Computed properties of Hg6SeS2Te3 (P31m)

This crystal was built from Zn2SeTe (P3m1; itself made from ZnTe by substitution) by replacing 66.7% of the Se by S in an ordered pattern, then replacing Zn by Hg.

Method
GPAW relaxed the cell in PBE, with GPAW's PBE PAW data sets, plane waves to 550 eV, Gaussian smearing of 0.02 eV. A copy was also relaxed with the machine-learned potential SevenNet-0 and r2SCAN (our DFT code).

Computing times, on virtual CPUs of a shared Intel Xeon (Granite Rapids) server
Method | k-points | One run
PBE (GPAW) | 4×4×4 | not given
r2SCAN (our DFT code) | 4×4×4 | 66 s on 1 CPU
HSE06 (our DFT code) | 2×2×2 | 7.4 min on 1 CPU
SevenNet-0 | n/a | under 1 s on 1 CPU
One run is the wall time to compute the 12-atom cell from scratch, at fixed geometry with those k-points, plus any analysis of its bands, orbitals and charges, which differs between methods.

The formation energy's elemental references include the S8 molecule.

Properties
Formation energy (eV/atom): PBE gives −0.170, SevenNet-0 gives −0.151, r2SCAN gives −0.180
Volume per atom (Å³): PBE gives 32.46, SevenNet-0 gives 32.63, r2SCAN gives 31.28
Bulk modulus (GPa): SevenNet-0 gives 36

It has no band gap in PBE. In VASP, PBE gives a formation energy of −0.122 eV/atom.

Stability
At 0 K, SevenNet-0 finds no imaginary vibration at the zone centre.

Structure
data_Hg6SeS2Te3
_symmetry_space_group_name_H-M 'P31m'
_symmetry_Int_Tables_number 157
_cell_length_a 7.802
_cell_length_b 7.802
_cell_length_c 7.389
_cell_angle_alpha 90
_cell_angle_beta 90
_cell_angle_gamma 120
loop_
_atom_site_label
_atom_site_fract_x
_atom_site_fract_y
_atom_site_fract_z
Hg1 0 0.6578 0.9822
Hg2 0.3333 0.6667 0.5268
Hg3 0 0 0.5079
S1 0.3333 0.6667 0.8773
Se1 0 0 0.8749
Te1 0 0.6626 0.3708